Computed properties of LaGdCuO4 (Cmmm)

This crystal was derived from LaGdCuO4 (I4mm; itself made from La2CuO4 by substitution) by rearranging the La and Gd atoms into a pattern of space group Cmmm.

How was it computed?
PBEsol: plane-wave DFT, gave the structure
SevenNet-l3i5: machine-learned potential, relaxed for itself

Computing times, on virtual CPUs of a shared Intel Xeon (Granite Rapids) server
Method | k-points | One run
PBEsol | 6×6×6 | 1.9 min on 8 CPUs
HSE06 | 3×3×3 | 6.9 min on 4 CPUs
SevenNet-l3i5 | n/a | under 1 s on 1 CPU
One run is the wall time to compute the 14-atom cell from scratch, at fixed geometry with those k-points, plus any analysis of its bands, orbitals and charges, which differs between methods.

The density of states is a broadened average over interpolated bands, and can be 20% or more from the value at the Fermi level itself. PBEsol often misses the gap of magnetic compounds like this one. PBEsol: Without U the 4f levels lie too near the Fermi level. Bulk LaGdCuO4 (Cmmm order) was computed with parallel spins. At its relaxed geometry under PBEsol, the lower of two antiparallel starts ends within 15 meV per magnetic atom, so the true order is left open.

Where are the atoms?
The crystal is orthorhombic (Cmmm). Its primitive cell in extended XYZ format, in Å:
14
Lattice="-3.9091 -3.9091 0 -3.9062 3.9062 0 1.9531 -1.9531 -6.0685" pbc="T T T"
O -3.91 -1.902 -6.026
O 0.001 -2.007 -6.026
O -1.902 -3.91 -6.026
O -2.007 0.001 -6.026
O -5.833 0.027 -2.991
O -1.983 -0.029 -2.991
O -3.88 -1.927 -2.991
O -3.936 1.924 -2.991
Cu -1.953 1.953 -6.026
Cu -1.955 -1.955 -6.026
La -1.953 1.953 -1.745
La 0 0 -4.238
Gd -1.955 -1.955 -1.791
Gd -3.908 -0.001 -4.192

What does the calculation predict?
Property | Method and value
Formation energy (eV/atom) | PBEsol gives −2.691, SevenNet-l3i5 gives −2.636
Spin moment per atom (μB) | PBEsol gives 1.00
Volume per atom (Å³) | PBEsol gives 13.24, SevenNet-l3i5 gives 13.82
Density of states within 0.4 eV of E_F (states/eV per atom) | PBEsol gives 0.16

It has no band gap in PBEsol, and the states at the Fermi level are mainly O p and Cu d. r2SCAN in a DFT program has no result, as its electronic state failed the program's own checks.

What is known of its stability?
At 0 K, SevenNet-l3i5 finds a vibration that is very soft or unstable. In PBEsol another ordering, of space group I4mm, lies 3 meV/atom lower.